Relaxed structures: SnO2

The amount of P in a sheet of SnO2 was varied, by putting it in place of one O atom in cells of 36, 21 and 12 atoms. In each cell the atoms and the in-plane lattice relaxed.

A sheet of SnO2, relaxed in r2SCAN (VASP):
3
Lattice="3.196 0 0 -1.598 2.7678 0 0 0 14.9945" pbc="T T F"
O 0 0 6.501
Sn 1.598 0.923 7.495
O 0 1.845 8.489

A sheet of SnO2, relaxed in LAK (VASP):
3
Lattice="3.2242 0 0 -1.6121 2.7923 0 0 0 14.9945" pbc="T T F"
O 0 0 6.513
Sn 1.612 0.931 7.495
O 0 1.862 8.477

P substituting for O in a sheet of SnO2, 4.17% P, spin-polarized, relaxed in r2SCAN (VASP):
36
Lattice="0 11.1555 0 -9.661 -5.5778 0 0 0 14.9945" pbc="T T F"
O -4.85 -2.783 6.412
O -6.445 -0.02 6.412
O -8.066 2.803 6.412
O -4.811 2.795 6.412
O -3.216 5.558 6.412
O -1.595 8.38 6.412
O -3.184 0.021 6.497
O 0 5.536 6.497
O -6.477 5.599 6.497
O -8.117 -2.827 6.662
O 0 0.076 6.662
O -1.544 2.751 6.662
Sn -4.853 0.925 7.397
Sn -8.043 0.952 7.397
Sn -6.426 3.701 7.397
Sn -4.807 6.503 7.397
Sn -1.618 6.529 7.397
Sn -3.235 9.278 7.397
Sn -6.437 -1.857 7.468
Sn -3.224 3.721 7.468
Sn 0 9.292 7.468
Sn -1.686 0.886 7.665
Sn 0 3.806 7.665
Sn -7.975 6.464 7.665
O -4.826 -0.927 8.397
O -6.441 1.859 8.375
O -4.835 4.651 8.397
O -3.22 7.437 8.375
O 0 7.432 8.397
O -7.969 -0.821 8.479
O -3.355 1.876 8.479
O -7.998 4.523 8.479
O -1.692 4.757 8.479
O -6.306 7.453 8.479
O -1.663 10.101 8.479
P 0 1.859 9.283

P substituting for O in a sheet of SnO2, 4.17% P, spin-polarized, relaxed in PBEsol (VASP):
36
Lattice="0 11.1577 0 -9.6628 -5.5788 0 0 0 14.9945" pbc="T T F"
O -4.849 -2.783 6.402
O -6.445 -0.018 6.402
O -8.066 2.801 6.402
O -4.814 2.796 6.402
O -3.218 5.561 6.402
O -1.596 8.38 6.402
O -3.183 0.022 6.487
O 0 5.535 6.487
O -6.48 5.601 6.487
O -8.114 -2.825 6.638
O 0 0.072 6.638
O -1.548 2.754 6.638
Sn -4.854 0.927 7.401
Sn -8.044 0.951 7.401
Sn -6.428 3.701 7.401
Sn -4.809 6.506 7.401
Sn -1.619 6.53 7.401
Sn -3.235 9.28 7.401
Sn -6.437 -1.857 7.468
Sn -3.226 3.722 7.468
Sn 0 9.292 7.468
Sn -1.684 0.887 7.659
Sn 0 3.804 7.659
Sn -7.979 6.466 7.659
O -4.826 -0.927 8.413
O -6.442 1.86 8.395
O -4.837 4.652 8.413
O -3.221 7.438 8.395
O 0 7.432 8.413
O -7.97 -0.824 8.492
O -3.354 1.878 8.492
O -8.002 4.525 8.492
O -1.693 4.755 8.492
O -6.309 7.457 8.492
O -1.661 10.103 8.492
P 0 1.86 9.276

P substituting for O in a sheet of SnO2, 7.14% P, spin-polarized, relaxed in r2SCAN (VASP):
21
Lattice="-8.1046 2.8075 0 1.6209 -8.4225 0 0 0 14.9945" pbc="T T F"
O -3.257 -5.593 6.447
O -1.621 -2.808 6.395
O -6.495 -0.024 6.447
O -3.216 0.002 6.447
O 0.063 -5.644 6.565
O -6.49 -5.546 6.565
O -4.919 -2.847 6.565
Sn -1.597 -4.669 7.413
Sn -3.244 -1.897 7.413
Sn -0.021 -1.857 7.413
Sn -4.863 0.936 7.377
Sn -0.074 -7.524 7.562
Sn -4.793 -4.725 7.562
Sn -6.479 -1.789 7.562
O -1.716 -6.522 8.409
O -3.145 -3.738 8.424
O -0.053 -3.662 8.424
O -1.665 -1.022 8.424
O -4.79 -0.868 8.409
O -6.461 1.775 8.409
P -6.484 -3.743 9.167

P substituting for O in a sheet of SnO2, 7.14% P, spin-polarized, relaxed in PBEsol (VASP):
21
Lattice="-8.1054 2.8078 0 1.6211 -8.4234 0 0 0 14.9945" pbc="T T F"
O -3.259 -5.594 6.438
O -1.621 -2.808 6.384
O -6.495 -0.026 6.438
O -3.215 0.004 6.438
O -6.491 -5.552 6.544
O 0.058 -5.642 6.544
O -4.915 -2.845 6.544
Sn -1.598 -4.668 7.416
Sn -3.244 -1.897 7.416
Sn -0.021 -1.858 7.416
Sn -4.863 0.936 7.384
Sn -0.073 -7.524 7.559
Sn -4.795 -4.725 7.559
Sn -6.479 -1.79 7.559
O -1.715 -6.52 8.425
O -3.147 -3.738 8.44
O -0.053 -3.664 8.44
O -1.663 -1.021 8.44
O -4.789 -0.87 8.425
O -6.465 1.775 8.425
P -6.484 -3.744 9.162

P substituting for O in a sheet of SnO2, 12.5% P, spin-polarized, relaxed in r2SCAN (VASP) (doubtful: the cells may be in different spin or electronic states, so their differences needn't come from the stated change):
12
Lattice="6.4764 0 0 -3.2382 5.6087 0 0 0 14.9945" pbc="T T F"
O 0 0.022 6.43
O -1.6 2.793 6.43
O 1.6 2.793 6.43
O 3.238 0 6.483
Sn 1.626 0.931 7.443
Sn 4.851 0.931 7.443
Sn 0 3.747 7.443
Sn 3.238 3.739 7.389
O 3.238 1.901 8.399
O -1.646 4.658 8.399
O 1.646 4.658 8.399
P 0 1.87 9.252

P substituting for O in a sheet of SnO2, 12.5% P, spin-polarized, relaxed in PBEsol (VASP) (doubtful: the cells may be in different spin or electronic states, so their differences needn't come from the stated change):
12
Lattice="6.4718 0 0 -3.2359 5.6047 0 0 0 14.9945" pbc="T T F"
O 0 0.019 6.414
O -1.602 2.793 6.414
O 1.602 2.793 6.414
O 3.236 0 6.473
Sn 1.623 0.931 7.444
Sn 4.849 0.931 7.444
Sn 0 3.743 7.444
Sn 3.236 3.736 7.39
O 3.236 1.9 8.419
O -1.646 4.655 8.419
O 1.646 4.655 8.419
P 0 1.868 9.247

P substituting for O in a sheet of SnO2, 12.5% P, spin-polarized, relaxed in LAK (VASP) (doubtful: the cells may be in different spin or electronic states, so their differences needn't come from the stated change):
12
Lattice="6.536 0 0 -3.268 5.6603 0 0 0 14.9945" pbc="T T F"
O 0 0.023 6.445
O -1.614 2.819 6.445
O 1.614 2.819 6.445
O 3.268 0 6.489
Sn 1.643 0.938 7.441
Sn 4.893 0.938 7.441
Sn 0 3.784 7.441
Sn 3.268 3.774 7.395
O 3.268 1.915 8.383
O -1.659 4.703 8.383
O 1.659 4.703 8.383
P 0 1.887 9.25
